Orthorhombic TeMoO6 from first principles

TeMoO6 was modelled from WMoO6 (P21/m; itself made from WO3 by substitution) by replacing W by Te.

How was it computed?
We optimised the atoms and lattice with plane-wave PBE in VASP, keeping the symmetry. We then ran the hybrid HSE06@PBE (GPAW) on the result.

Computing times, on virtual CPUs of a shared server
Method | k-points | One run
PBE (VASP) | 5×6×5 | not given
HSE06@PBE (GPAW) | 3×3×3 | 6.3 min on 6 CPUs
One run is the wall time to compute the 16-atom cell from scratch, at fixed geometry with those k-points, plus any analysis of its bands, orbitals and charges, which differs between methods.

A machine-learned potential finds that this structure, once disturbed, distorts and gains at least 45 meV per atom. The HSE06@PBE k-mesh misses a band edge, which was reached by a step of 0.38 eV along the PBE bands. Spin-orbit coupling is left out of the properties listed below, though the crystal holds Te.

Where are the atoms?
The crystal is orthorhombic (Cmcm). Its primitive cell in fractional coordinates:
a, b, c = 6.602, 5.393, 6.602 Å; α, β, γ = 90°, 109.45°, 90°
O 0.8758 0.25 0.1278
O 0.6278 0.75 0.3758
O 0.5 0.5 0
O 0.5 0 0
O 0.7507 0.0011 0.7493
O 0.7507 0.4989 0.7493
O 0.3722 0.25 0.6242
O 0.1242 0.75 0.8722
O 0 0.5 0.5
O 0 0 0.5
O 0.2493 0.9989 0.2507
O 0.2493 0.5011 0.2507
Mo 0.1245 0.25 0.3755
Mo 0.8755 0.75 0.6245
Te 0.3751 0.75 0.1249
Te 0.6249 0.25 0.8751

What does the calculation predict?
Band gap (eV): PBE gives 0.19, HSE06@PBE gives 1.71
Formation energy (eV/atom): PBE gives −1.299
Volume per atom (Å³): PBE gives 13.85

The PBE gap is so narrow that the bands may be crossed or inverted. In Quantum ESPRESSO, PBE gives a formation energy of −1.177 eV/atom.

What is known of its stability?
At 0 K, the machine-learned potential PET-MAD-S 1.6 finds it unstable, with imaginary vibration at the zone centre (down to 218i cm⁻¹).